Zr2Nb2AlGa (Imma)

This crystal was built from ZrNbGa (P4/nmm) by making a 2 + 2 superlattice of Ga and Al (001) planes (on the ordered crystal's own axes), then rearranging the Al and Ga atoms into a pattern of space group Imma.

Structure relaxed by r2SCAN in the program VASP. Relaxed separately: PBEsol (VASP) and the machine-learned potential MACE-MPA-0.

Computing times, on virtual CPUs of a shared Intel Xeon server
Method | k-points | One run
r2SCAN (VASP) | 6×6×6 | 8.5 min on 16 CPUs
PBEsol (VASP) | 6×6×6 | 3.4 min on 16 CPUs
MACE-MPA-0 | n/a | under 1 s on 1 CPU
One run is the wall time to compute the 24-atom cell from scratch, at fixed geometry with those k-points, plus any analysis of its bands, orbitals and charges, which differs between methods.

A machine-learned potential finds that this structure, once disturbed, distorts and gains at least 5 meV per atom. The density of states is a broadened average over interpolated bands, and can be 20% or more from the value at the Fermi level itself. The k-mesh alone can make changes of about 3% in the density of states, so its trend here is hardly resolved.

{"space_group": "Imma (No. 74)", "abc_angstrom": [5.485, 5.486, 30.594], "angles": [90, 90, 90], "sites": [["Al", "4e", 0, 0.25, 0.3086], ["Ga", "4e", 0, 0.75, 0.1914], ["Al", "4e", 0, 0.25, 0.5586], ["Ga", "4e", 0, 0.25, 0.0586], ["Zr", "4e", 0, 0.25, 0.2142], ["Zr", "4e", 0, 0.25, 0.7145], ["Zr", "4e", 0, 0.25, 0.4642], ["Zr", "4e", 0, 0.75, 0.0355], ["Nb", "16j", 0.2497, 0, 0.625]]}

Formation energy (eV/atom): r2SCAN gives −0.420, PBEsol gives −0.370, MACE-MPA-0 gives −0.368
Volume per atom (Å³): r2SCAN gives 19.18, PBEsol gives 18.69, MACE-MPA-0 gives 19.49
Density of states within 0.4 eV of E_F (states/eV per atom): r2SCAN gives 0.82, PBEsol gives 0.85

It has no band gap in r2SCAN, and the states at the Fermi level are mainly Nb d and Zr d.

At 0 K, MACE-MPA-0 finds it unstable against strain. In r2SCAN another ordering, of space group P4/nmm, lies 3 meV/atom lower.